Relaxed structures: HfGe2N4

One point defect at a time was put into HfGe2N4: Hf vacancy (6-fold site); Ge-on-Hf antisite (6-fold site); Hf vacancy (4-fold site). The perfect cell has 28 atoms. Its lattice was held, and the atoms relaxed.

HfGe2N4 (R3m), relaxed in PBEsol (GPAW):
{"group": "R3m", "cell": {"a": 6.02, "c": 15.039}, "sites": [["Ge", "3a", 0, 0, 0.5059], ["Ge", "9b", 0.0052, 0.5026, 0.6258], ["Hf", "3a", 0, 0, 0.1256], ["Hf", "3a", 0, 0, 0.7506], ["N", "3a", 0, 0, 0.3631], ["N", "3a", 0, 0, 0.8905], ["N", "9b", 0.0099, 0.505, 0.8799], ["N", "9b", 0.1776, 0.3553, 0.6991]]}

A neutral Hf vacancy (6-fold site) in HfGe2N4 (R3m), 28-atom cell, spin-polarized, relaxed in PBEsol (GPAW):
27
Lattice="3.0099 5.2133 0 3.0099 -5.2133 0 0 -3.4755 -10.026" pbc="T T T"
Ge 1.506 -2.606 -9.332
Ge 4.514 -2.606 -9.332
Ge 3.01 -0.001 -9.332
N 3.01 1.738 -8.373
N 3.01 -3.445 -8.264
N 1.531 -0.884 -8.264
N 4.489 -0.884 -8.264
Ge 3.01 -5.213 -7.518
Hf 3.01 1.738 -6.309
N 3.01 -5.213 -5.491
N 1.592 -2.556 -5.485
N 4.427 -2.556 -5.485
N 3.01 -0.101 -5.485
Ge 3.01 -3.412 -4.47
Ge 1.56 -0.901 -4.47
Ge 4.46 -0.901 -4.47
N 3.01 -1.738 -3.354
N 1.458 0.842 -3.233
N 4.561 0.842 -3.233
N 3.01 3.529 -3.233
Ge 3.01 1.738 -2.591
Hf 3.01 -5.213 -1.878
Hf 3.01 -1.738 -1.252
N 3.01 -3.595 -0.466
N 1.401 -0.809 -0.466
N 4.618 -0.809 -0.466
N 3.01 1.738 -0.432

A neutral Ge-on-Hf antisite (6-fold site) in HfGe2N4 (R3m), 28-atom cell, relaxed in PBEsol (GPAW):
28
Lattice="3.0099 5.2133 0 3.0099 -5.2133 0 0 -3.4755 -10.026" pbc="T T T"
Ge 1.499 -2.61 -9.364
Ge 4.521 -2.61 -9.364
Ge 3.01 0.007 -9.364
N 3.01 1.738 -8.345
N 3.01 -3.345 -8.146
N 1.618 -0.934 -8.146
N 4.402 -0.934 -8.146
Ge 3.01 -5.213 -7.516
Ge 3.01 -1.738 -6.872
Hf 3.01 1.738 -6.29
N 1.663 -2.515 -5.606
N 4.357 -2.515 -5.606
N 3.01 -0.182 -5.606
N 3.01 -5.213 -5.488
Ge 3.01 -3.434 -4.439
Ge 1.541 -0.89 -4.439
Ge 4.479 -0.89 -4.439
N 3.01 -1.738 -3.373
N 1.458 0.842 -3.252
N 4.562 0.842 -3.252
N 3.01 3.53 -3.252
Ge 3.01 1.738 -2.6
Hf 3.01 -5.213 -1.873
Hf 3.01 -1.738 -1.253
N 3.01 -3.587 -0.456
N 1.408 -0.813 -0.456
N 4.612 -0.813 -0.456
N 3.01 1.738 -0.458

A neutral Hf vacancy (4-fold site) in HfGe2N4 (R3m), 28-atom cell, spin-polarized, relaxed in PBEsol (GPAW):
27
Lattice="3.0099 5.2133 0 3.0099 -5.2133 0 0 -3.4755 -10.026" pbc="T T T"
Ge 1.49 -2.615 -9.411
Ge 4.529 -2.615 -9.411
Ge 3.01 0.017 -9.411
N 3.01 1.738 -8.484
N 3.01 -3.456 -8.247
N 1.521 -0.878 -8.247
N 4.498 -0.878 -8.247
Ge 3.01 -5.213 -7.508
Hf 3.01 -1.738 -7.039
N 3.01 -5.213 -5.454
N 1.737 -2.472 -5.479
N 4.282 -2.472 -5.479
N 3.01 -0.268 -5.479
Ge 3.01 -3.44 -4.368
Ge 1.536 -0.887 -4.368
Ge 4.484 -0.887 -4.368
N 3.01 -1.738 -3.24
N 1.463 0.845 -3.224
N 4.557 0.845 -3.224
N 3.01 3.524 -3.224
Ge 3.01 1.738 -2.642
Hf 3.01 -5.213 -1.904
Hf 3.01 -1.738 -1.19
N 3.01 -3.617 -0.496
N 1.382 -0.798 -0.496
N 4.638 -0.798 -0.496
N 3.01 1.738 -0.443
